Hexagonal GdPdPb from first principles

The starting structure is that of EuGaSn (P63/mmc), with Eu replaced by Gd, Ga replaced by Pd, and Sn replaced by Pb.

VASP relaxed the atoms and the lattice in PBE+U, with PBE PAW potentials (Pd, Gd, Pb_d), a 520 eV cutoff, Gaussian smearing of 0.1 eV, U = 6 eV on Gd f and 6×6×2 k-points along the computed cell's own vectors. The spins are collinear and spin–orbit coupling is left out, so no moment has an orbital part. An atom's moment is the part within a sphere round it, so the atoms' moments needn't add up to the cell's. In a test, a search of spin orders like the one below ended with antiparallel spins for three in four known antiferromagnets, and with parallel ones for seven in eight ferromagnets.

Computing times, on virtual CPUs of a shared Intel Xeon server
Method | k-points | Work | Runs | Total CPU time
PBE+U (VASP) | 6×6×2 | 1 cell of 12 atoms, relaxed | 7 | 33 h
A total includes any relaxation, mostly from another method's geometry, and further runs for band edges, spin states, other properties or references, whose cells and meshes can differ.

The atoms moved far, or the cell changed much in shape, as it relaxed. So its bonds may not be those of the starting structure. The PBE+U formation energy is against the pure elements, each relaxed by the same method, and has no fitted corrections. In a test on known compounds, such values lay typically 0.05 eV per atom from measured enthalpies, and over 0.18 in one case of ten. It doesn't show whether the crystal is stable against other compounds.

Property | Method and value
Net spin moment of the 12-atom cell | PBE+U gives 28.82 μB
Formation energy | PBE+U gives −0.638 eV/atom
Volume | PBE+U gives 23.95 Å³ per atom

In PBE+U the state given has parallel spins, and no gap or one of under 0.1 eV. Its spins started with sizes of 7 μB on Gd. The crystal was first relaxed from a start with parallel spins, and two other patterns of signs were then tried at that geometry. The first state is the one given. The nearest other had antiparallel spins that cancel, and lay within 1 meV per atom of Gd of it, above or below. So small a difference leaves the true order open. The relaxation kept the symmetry of the atoms and their starting spins. Any distortions of under 0.02 Å were then averaged out.

The crystal is hexagonal, P63/mmc (No. 194), with a = 4.824 Å, c = 14.265 Å. These and the sites are of the conventional cell, and the computed one has 12 atoms.

Element | Site | Position | Spin moment in PBE+U (μB)
Pd | 4f | 2/3, 1/3, 0.1117 | −0.04
Gd | 2a | 0, 0, 0 | 6.94
Gd | 2b | 0, 0, 1/4 | 6.95
Pb | 4f | 1/3, 2/3, 0.1289 | −0.03